Relaxed structures: ZrTiSe4

In ZrTiSe4, one Ti atom in 4 was replaced by Ca or Zn. All runs used one cell of 24 atoms, in which the atoms and the lattice relaxed.

Ca substituting for Ti in ZrTiSe4 (P2/m), 1 in 4, relaxed in r2SCAN+rVV10:
{"group": "C2/m", "cell": {"a": 12.062, "b": 15.014, "c": 8.825, "beta": 132.84}, "sites": [["Ca", "2c", 0, 0, 0.5], ["Se", "4i", 0.1868, 0.5, 0.1404], ["Se", "4i", 0.2117, 0, 0.181], ["Se", "8j", 0.0418, 0.1405, 0.3249], ["Se", "8j", 0.0483, 0.3766, 0.3499], ["Se", "8j", 0.2131, 0.2508, 0.182], ["Ti", "2d", 0, 0.5, 0.5], ["Ti", "4h", 0, 0.2501, 0.5], ["Zr", "8j", 0.2496, 0.375, 0.9996]]}

Ca substituting for Ti in ZrTiSe4 (P2/m), 1 in 4, relaxed in rVV10:
{"group": "C2/m", "cell": {"a": 12.106, "b": 15.152, "c": 8.884, "beta": 132.64}, "sites": [["Ca", "2d", 0, 0.5, 0.5], ["Se", "4i", 0.1858, 0, 0.1415], ["Se", "4i", 0.2096, 0.5, 0.1808], ["Se", "8j", 0.0436, 0.3599, 0.3248], ["Se", "8j", 0.05, 0.1235, 0.3495], ["Se", "8j", 0.2112, 0.249, 0.1819], ["Ti", "2c", 0, 0, 0.5], ["Ti", "4h", 0, 0.2499, 0.5], ["Zr", "8j", 0.2499, 0.1249, 0.9999]]}

Zn substituting for Ti in ZrTiSe4 (P2/m), 1 in 4, relaxed in r2SCAN+rVV10:
{"group": "C2/m", "cell": {"a": 12.048, "b": 14.817, "c": 8.746, "beta": 133.45}, "sites": [["Se", "4i", 0.2032, 0.5, 0.1718], ["Se", "4i", 0.2089, 0, 0.1765], ["Se", "8j", 0.0479, 0.1322, 0.3412], ["Se", "8j", 0.048, 0.3763, 0.3463], ["Se", "8j", 0.2097, 0.249, 0.179], ["Ti", "2d", 0, 0.5, 0.5], ["Ti", "4h", 0, 0.2508, 0.5], ["Zn", "2c", 0, 0, 0.5], ["Zr", "8j", 0.2461, 0.1243, 0.9913]]}

Zn substituting for Ti in ZrTiSe4 (P2/m), 1 in 4, relaxed in rVV10:
{"group": "C2/m", "cell": {"a": 12.1, "b": 14.982, "c": 8.819, "beta": 133.29}, "sites": [["Se", "4i", 0.1989, 0, 0.1684], ["Se", "4i", 0.2067, 0.5, 0.1756], ["Se", "8j", 0.0496, 0.367, 0.3404], ["Se", "8j", 0.0498, 0.1235, 0.3463], ["Se", "8j", 0.2078, 0.2509, 0.1786], ["Ti", "2c", 0, 0, 0.5], ["Ti", "4h", 0, 0.2482, 0.5], ["Zn", "2d", 0, 0.5, 0.5], ["Zr", "8j", 0.2456, 0.3756, 0.9908]]}
